Crystal record: Gd2CoAl3 (P63/mmc)

The starting structure is that of Er2CoAl3 (P63/mmc), with Er replaced by Gd.

VASP relaxed the atoms and the lattice in PBE+U, with PBE PAW potentials (Al, Co, Gd), a 520 eV cutoff, Gaussian smearing of 0.1 eV, U = 6 eV on Gd f and 6×6×3 k-points along the computed cell's own vectors. The spins are collinear and spin–orbit coupling is left out, so no moment has an orbital part. An atom's moment is the part within a sphere round it, so the atoms' moments needn't add up to the cell's. In a test, a search of spin orders like the one below ended with antiparallel spins for three in four known antiferromagnets, and with parallel ones for seven in eight ferromagnets.

Computing times, on virtual CPUs of a shared Intel Xeon server
Method | k-points | Work | Runs | Total CPU time
PBE+U (VASP) | 6×6×3 | 1 cell of 12 atoms, relaxed | 4 | 2.2 h
A total includes any relaxation, mostly from another method's geometry, and further runs for band edges, spin states, other properties or references, whose cells and meshes can differ.

The PBE+U formation energy is against the pure elements, each relaxed by the same method, and has no fitted corrections. In a test on known compounds, such values lay typically 0.05 eV per atom from measured enthalpies, and over 0.18 in one case of ten. It doesn't show whether the crystal is stable against other compounds.

Property | Method and value
Net spin moment of the 12-atom cell | PBE+U gives 29.61 μB
Formation energy | PBE+U gives −0.442 eV/atom
Volume | PBE+U gives 19.20 Å³ per atom

In PBE+U the state given has parallel spins, and no gap or one of under 0.1 eV. Its spins started with sizes of 2.5 μB on Co and 7 μB on Gd. The crystal was first relaxed from a start with the spin of Gd opposed to those of the 3d metals, and two other patterns of signs were then tried at that geometry. The first state is the one given. The nearest other had antiparallel spins that cancel, and lay 40 meV per atom of Gd above it. An order that wasn't tried may lie lower. The relaxation kept the symmetry of the atoms and their starting spins. Any distortions of under 0.02 Å were then averaged out.

The crystal is hexagonal, P63/mmc (No. 194), with a = 5.569 Å, c = 8.578 Å. These and the sites are of the conventional cell, and the computed one has 12 atoms.

Element | Site | Position | Spin moment in PBE+U (μB)
Al | 6h | 0.3200, 0.1600, 1/4 | −0.01
Co | 2a | 0, 0, 0 | −0.09
Gd | 4f | 1/3, 2/3, 0.0556 | 7.02